Computed properties of Zr6HfAl (P-6m2)

This crystal was built from Ti3Al (P63/mmc) by replacing 50% of the Al by Hf in an ordered pattern, then replacing Ti by Zr.

Structure relaxed by r2SCAN in our DFT code. Relaxed separately: the hybrid HSE06 (our DFT code), PBEsol (our DFT code) and the machine-learned potential MACE-MPA-0.

Computing times, on virtual CPUs of a shared AMD EPYC server
Method | k-points | One run
r2SCAN (our DFT code) | 7×7×8 | 68 s on 1 CPU
r2SCAN (VASP) | 7×7×8 | not given
PBEsol (our DFT code) | 7×7×8 | 45 s on 1 CPU
r2SCAN (our DFT code, second run) | 7×7×8 | 40 s on 1 CPU
TM (VASP) | 7×7×8 | not given
HSE06 (our DFT code) | 6×6×7 | 58 s on 6 CPUs
MACE-MPA-0 | n/a | under 1 s on 1 CPU
One run is the wall time to compute the 8-atom cell from scratch, at fixed geometry with those k-points, plus any analysis of its bands, orbitals and charges, which differs between methods.

HSE06 tends to make a metal's bands too wide and its moments too large, so a GGA is often nearer to measurement. The density of states is a broadened average over interpolated bands, and can be 20% or more from the value at the Fermi level itself.

data_Zr6HfAl
_symmetry_space_group_name_H-M 'P-6m2'
_symmetry_Int_Tables_number 187
_cell_length_a 6.361
_cell_length_b 6.361
_cell_length_c 5.085
_cell_angle_alpha 90
_cell_angle_beta 90
_cell_angle_gamma 120
loop_
_atom_site_label
_atom_site_fract_x
_atom_site_fract_y
_atom_site_fract_z
Hf1 0.3333 0.6667 0
Al1 0.6667 0.3333 0.5
Zr1 0.3446 0.1723 0
Zr2 0.1695 0.339 0.5

At 0 K, r2SCAN finds no imaginary vibration at the zone centre.

Property | r2SCAN | HSE06 | PBEsol | MACE-MPA-0
Formation energy (eV/atom) | −0.118 | −0.108 | −0.118 | −0.102
Volume per atom (Å³) | 22.28 | 22.34 | 21.39 | 22.12
Bulk modulus (GPa) | n/a | 101 | 101 | 101
Density of states at E_F (states/eV per atom) | 0.73 | 0.55 | 0.79 | n/a
Shear modulus (GPa) | n/a | 53 | 40 | 34
Debye temperature from elasticity (K) | n/a | 323 | 283 | 261
Highest phonon at Γ (cm⁻¹) | 239 | 232 | 240 | 181

It has no band gap in r2SCAN, and the states at the Fermi level are mainly Zr d. It has none in HSE06 either.